LaAu4AgGa2 (R-3m)

The starting structure is a calculated one from the Alexandria database (agm004798602).

How was it computed?
We optimised the atoms and lattice with plane-wave r2SCAN in our DFT code, keeping the symmetry. For comparison we relaxed it with PBEsol (our DFT code) and the machine-learned potential PET-OMAD-S.

Computing times, on virtual CPUs of a shared AMD EPYC server
Method | k-points | One run
r2SCAN (our DFT code) | 9×9×9 | 95 s on 1 CPU
r2SCAN (VASP) | 9×9×9 | not given
PBEsol (our DFT code) | 9×9×9 | 60 s on 1 CPU
r2SCAN+D4 (our DFT code) | 9×9×9 | 74 s on 1 CPU
HSE06 (our DFT code) | 9×9×9 | 51 s on 16 CPUs
HSEsol (our DFT code) | 9×9×9 | 45 s on 16 CPUs
PET-OMAD-S | n/a | under 1 s on 1 CPU
One run is the wall time to compute the 8-atom cell from scratch, at fixed geometry with those k-points, plus any analysis of its bands, orbitals and charges, which differs between methods.

The density of states is a broadened average over interpolated bands, and can be 20% or more from the value at the Fermi level itself.

What does the calculation predict?
Property | r2SCAN | PBEsol | PET-OMAD-S
Formation energy (eV/atom) | −0.418 | −0.394 | −0.369
Volume per atom (Å³) | 20.07 | 19.42 | 19.49
Bulk modulus (GPa) | n/a | 105 | 96
Density of states at E_F (states/eV per atom) | 0.34 | 0.35 | n/a
Shear modulus (GPa) | n/a | 26 | 16
Debye temperature from elasticity (K) | n/a | 179 | 142
Highest phonon at Γ (cm⁻¹) | n/a | 154 | 153

It has no band gap in r2SCAN. It has none in HSE06 or HSEsol either.

What is known of its stability?
At 0 K, PBEsol finds no imaginary vibration at the zone centre, though PET-OMAD-S finds a vibration that is very soft or unstable.

Where are the atoms?
data_LaAu4AgGa2
_symmetry_space_group_name_H-M 'R-3m'
_symmetry_Int_Tables_number 166
_cell_length_a 4.448
_cell_length_b 4.448
_cell_length_c 28.112
_cell_angle_alpha 90
_cell_angle_beta 90
_cell_angle_gamma 120
loop_
_atom_site_label
_atom_site_fract_x
_atom_site_fract_y
_atom_site_fract_z
Ga1 0 0 0.2396
Ag1 0 0 0.5
La1 0 0 0
Au1 0 0 0.1266
Au2 0 0 0.3974